Relaxed structures: Ta8Ni

Films of Ta8Ni with (110) faces were cut to different thicknesses. Each has the bulk's composition, and bare surfaces. The in-plane lattice was held at the bulk's, and all atoms relaxed.

Ta8Ni (I4/mmm), relaxed in r2SCAN+rVV10:
{"group": "I4/mmm", "cell": {"a": 9.553, "c": 3.365}, "sites": [["Ni", "2a", 0, 0, 0], ["Ta", "8h", 0.163, 0.163, 0.5], ["Ta", "8i", 0, 0.3302, 0]]}

The (110) surface of Ta8Ni (I4/mmm), 6.7 Å film, relaxed in r2SCAN:
9
Lattice="6.9821 -0.0052 0 -0.8139 3.2769 0 0 0 17.4486" pbc="T T F"
Ta 4.378 1.088 6.515
Ta 1.79 2.184 6.515
Ta 0 0 6.659
Ta 2.114 0.525 8.724
Ni -0.407 1.638 8.724
Ta 4.054 2.747 8.724
Ta 0 0 10.79
Ta 4.378 1.088 10.934
Ta 1.79 2.184 10.934

The (110) surface of Ta8Ni (I4/mmm), 6.7 Å film, relaxed in PBEsol:
9
Lattice="6.943 -0.0001 0 -0.807 3.2489 0 0 0 17.4486" pbc="T T F"
Ta 4.36 1.083 6.533
Ta 1.776 2.166 6.533
Ta 0 0 6.651
Ta 2.096 0.521 8.724
Ni -0.404 1.624 8.724
Ta 4.04 2.728 8.724
Ta 0 0 10.797
Ta 4.36 1.083 10.916
Ta 1.776 2.166 10.916

The (110) surface of Ta8Ni (I4/mmm), 6.7 Å film, relaxed in r2SCAN+rVV10:
9
Lattice="6.9611 -0.0048 0 -0.8113 3.2662 0 0 0 17.4486" pbc="T T F"
Ta 4.365 1.084 6.513
Ta 1.785 2.177 6.513
Ta 0 0 6.659
Ta 2.108 0.524 8.724
Ni -0.406 1.633 8.724
Ta 4.041 2.738 8.724
Ta 0 0 10.789
Ta 4.365 1.084 10.935
Ta 1.785 2.177 10.935

The (110) surface of Ta8Ni (I4/mmm), 13.5 Å film, relaxed in r2SCAN+rVV10:
18
Lattice="6.9611 -0.0048 0 -0.8113 3.2662 0 0 0 24.187" pbc="T T F"
Ta 4.365 1.084 6.512
Ta 1.785 2.177 6.512
Ta 0 0 6.689
Ta 2.124 0.528 8.705
Ni -0.406 1.633 8.72
Ta 4.026 2.734 8.705
Ta 0 0 10.924
Ta 4.402 1.093 10.949
Ta 1.748 2.168 10.949
Ta 2.154 0.535 13.238
Ta 3.996 2.726 13.238
Ta -0.406 1.633 13.263
Ni 0 0 15.467
Ta 4.432 1.101 15.482
Ta 1.718 2.161 15.482
Ta -0.406 1.633 17.498
Ta 2.19 0.544 17.675
Ta 3.96 2.717 17.675

The (110) surface of Ta8Ni (I4/mmm), 20.2 Å film, relaxed in r2SCAN:
27
Lattice="6.9821 -0.0052 0 -0.8139 3.2769 0 0 0 30.9254" pbc="T T F"
Ta 4.378 1.088 6.481
Ta 1.79 2.184 6.481
Ta 0 0 6.664
Ta 2.131 0.529 8.674
Ni -0.407 1.638 8.698
Ta 4.037 2.742 8.674
Ta 0 0 10.914
Ta 4.413 1.096 10.921
Ta 1.755 2.175 10.921
Ta 2.168 0.539 13.219
Ta 4 2.733 13.219
Ta -0.407 1.638 13.262
Ni 0 0 15.463
Ta 4.424 1.099 15.463
Ta 1.744 2.173 15.463
Ta 2.168 0.539 17.706
Ta -0.407 1.638 17.663
Ta 4 2.733 17.706
Ta 0 0 20.011
Ta 4.413 1.096 20.004
Ta 1.755 2.175 20.004
Ni -0.407 1.638 22.228
Ta 2.131 0.529 22.251
Ta 4.037 2.742 22.251
Ta 0 0 24.262
Ta 4.378 1.088 24.444
Ta 1.79 2.184 24.444

The (110) surface of Ta8Ni (I4/mmm), 20.2 Å film, relaxed in PBEsol:
27
Lattice="6.943 -0.0001 0 -0.807 3.2489 0 0 0 30.9254" pbc="T T F"
Ta 4.357 1.082 6.528
Ta 1.779 2.167 6.528
Ta 0 0 6.705
Ta 2.114 0.525 8.712
Ta 4.021 2.724 8.712
Ni -0.404 1.624 8.765
Ta 0 0 10.937
Ta 4.389 1.09 10.946
Ta 1.747 2.159 10.946
Ta 2.156 0.536 13.233
Ta 3.98 2.713 13.233
Ta -0.404 1.624 13.273
Ni 0 0 15.463
Ta 4.402 1.093 15.463
Ta 1.734 2.155 15.463
Ta 2.156 0.536 17.693
Ta -0.404 1.624 17.652
Ta 3.98 2.713 17.693
Ta 0 0 19.988
Ta 4.389 1.09 19.98
Ta 1.747 2.159 19.98
Ta 2.114 0.525 22.214
Ni -0.404 1.624 22.16
Ta 4.021 2.724 22.214
Ta 0 0 24.221
Ta 4.357 1.082 24.397
Ta 1.779 2.167 24.397

The (110) surface of Ta8Ni (I4/mmm), 20.2 Å film, relaxed in r2SCAN+rVV10:
27
Lattice="6.9611 -0.0048 0 -0.8113 3.2662 0 0 0 30.9254" pbc="T T F"
Ta 4.366 1.084 6.501
Ta 1.784 2.177 6.501
Ta 0 0 6.682
Ta 2.123 0.527 8.693
Ni -0.406 1.633 8.723
Ta 4.027 2.734 8.693
Ta 0 0 10.925
Ta 4.399 1.093 10.934
Ta 1.751 2.169 10.934
Ta 2.162 0.537 13.226
Ta 3.988 2.724 13.226
Ta -0.406 1.633 13.27
Ni 0 0 15.463
Ta 4.413 1.096 15.463
Ta 1.737 2.165 15.463
Ta 2.162 0.537 17.7
Ta -0.406 1.633 17.656
Ta 3.988 2.724 17.7
Ta 0 0 20
Ta 4.399 1.093 19.991
Ta 1.751 2.169 19.991
Ta 2.123 0.527 22.232
Ni -0.406 1.633 22.203
Ta 4.027 2.734 22.232
Ta 0 0 24.243
Ta 4.366 1.084 24.425
Ta 1.784 2.177 24.425
